Computed properties of Y5Zr3N8 (R-3m)

The starting structure is a calculated one from the Alexandria database (agm005711694).

Method
Structure relaxed by r2SCAN in our DFT code. Relaxed separately: PBEsol (our DFT code) and the machine-learned potential PET-MAD-S 1.6.

Computing times, on virtual CPUs of a shared AMD EPYC server
Method | k-points | One run
r2SCAN (our DFT code) | 6×6×6 | 68 s on 1 CPU
r2SCAN (VASP) | 6×6×6 | not given
PBEsol (our DFT code) | 6×6×6 | 41 s on 1 CPU
r2SCAN+SOC (our DFT code) | 6×6×6 | 93 s on 2 CPUs
MS1 (VASP) | 6×6×6 | not given
HSE06 (our DFT code) | 6×6×6 | 44 s on 8 CPUs
PET-MAD-S 1.6 | n/a | under 1 s on 1 CPU
One run is the wall time to compute the 16-atom cell from scratch, at fixed geometry with those k-points, plus any analysis of its bands, orbitals and charges, which differs between methods.

The density of states is a broadened average over interpolated bands, and can be 20% or more from the value at the Fermi level itself.

Structure
data_Y5Zr3N8
_symmetry_space_group_name_H-M 'R-3m'
_symmetry_Int_Tables_number 166
_cell_length_a 6.718
_cell_length_b 6.718
_cell_length_c 16.553
_cell_angle_alpha 90
_cell_angle_beta 90
_cell_angle_gamma 120
loop_
_atom_site_label
_atom_site_fract_x
_atom_site_fract_y
_atom_site_fract_z
N1 0 0 0.2561
N2 0.1715 0.343 0.0785
Y1 0 0 0
Y2 0 0 0.5
Y3 0 0.5 0.5
Zr1 0 0.5 0

Stability
At 0 K, PBEsol finds no imaginary vibration at the zone centre.

Properties
Property | r2SCAN | PBEsol | PET-MAD-S 1.6
Formation energy (eV/atom) | −1.985 | −1.909 | −1.992
Volume per atom (Å³) | 13.48 | 13.17 | 13.60
Bulk modulus (GPa) | n/a | 208 | 175
Density of states within 0.4 eV of E_F (states/eV per atom) | 0.21 | 0.21 | n/a
Shear modulus (GPa) | n/a | 153 | 141
Debye temperature from elasticity (K) | n/a | 673 | 647
Highest phonon at Γ (cm⁻¹) | n/a | 593 | 571

It has no band gap in r2SCAN, and the states at the Fermi level are mainly Y d and Zr d. It has none in HSE06 either.